Relaxed structures: C

In pure C, a fraction x of the C atoms was replaced by Si. Every composition used one cell of 8 atoms, and the atoms and the lattice relaxed.

SiC3 (P-4m2), relaxed in r2SCAN (VASP):
{"group": "P-4m2", "cell": {"a": 2.797, "c": 4.089}, "sites": [["C", "1a", 0, 0, 0], ["C", "2g", 0, 0.5, 0.214], ["Si", "1c", 0.5, 0.5, 0.5]]}

SiC3 (P-4m2), relaxed in MS2 (GPAW):
{"group": "P-4m2", "cell": {"a": 2.792, "c": 4.091}, "sites": [["C", "1a", 0, 0, 0], ["C", "2g", 0, 0.5, 0.2125], ["Si", "1c", 0.5, 0.5, 0.5]]}

Si7C (P-43m), relaxed in MS2 (GPAW):
{"group": "P-43m", "cell": {"a": 5.169}, "sites": [["C", "1a", 0, 0, 0], ["Si", "3c", 0, 0.5, 0.5], ["Si", "4e", 0.2252, 0.2252, 0.2252]]}

Si (Fd-3m), relaxed in rVV10 (Quantum ESPRESSO):
{"group": "Fd-3m", "origin": 2, "cell": {"a": 5.497}, "sites": [["Si", "8b", 0.125, 0.125, 0.625]]}
